Crystal record: PdAuCu2Sn2 (Cmcm)

PdAuCu2Sn2 was built from PdAuCu2Sn2 (I4mm; itself made from CuAuSn by substitution) by rearranging the Pd and Au atoms into a pattern of space group Cmcm.

Structure relaxed by PBE in the program VASP. Relaxed separately: the machine-learned potential PET-OMAD-S.

Computing times, on virtual CPUs of a shared server
Method | k-points | One run
PBE (VASP) | 6×6×6 | 2.7 min on 6 CPUs
PET-OMAD-S | n/a | under 1 s on 1 CPU
One run is the wall time to compute the 12-atom cell from scratch, at fixed geometry with those k-points, plus any analysis of its bands, orbitals and charges, which differs between methods.

The density of states is a broadened average over interpolated bands, and can be 20% or more from the value at the Fermi level itself. In a related crystal, the density of states within 0.4 eV of E_F still moved on a denser k-mesh. The k-mesh alone can make changes of about 3% in the density of states, so its trend here is hardly resolved.

data_PdAuCu2Sn2
_symmetry_space_group_name_H-M 'Cmcm'
_symmetry_Int_Tables_number 63
_cell_length_a 5.676
_cell_length_b 13.326
_cell_length_c 5.692
_cell_angle_alpha 90
_cell_angle_beta 90
_cell_angle_gamma 90
loop_
_atom_site_label
_atom_site_fract_x
_atom_site_fract_y
_atom_site_fract_z
Cu1 0.25 0.25 0
Pd1 0 0.619 0.25
Au1 0 0.1201 0.75
Sn1 0 0.4143 0.25
Sn2 0 0.0913 0.25

Formation energy (eV/atom): PBE gives −0.177, PET-OMAD-S gives −0.203
Volume per atom (Å³): PBE gives 17.94, PET-OMAD-S gives 16.95
Bulk modulus (GPa): PET-OMAD-S gives 114
Density of states within 0.4 eV of E_F (states/eV per atom): PBE gives 0.33

It has no band gap in PBE.

At 0 K, PET-OMAD-S finds no imaginary vibration in a supercell of 48 atoms. In PBE another ordering, of space group Fmm2, lies 4 meV/atom lower.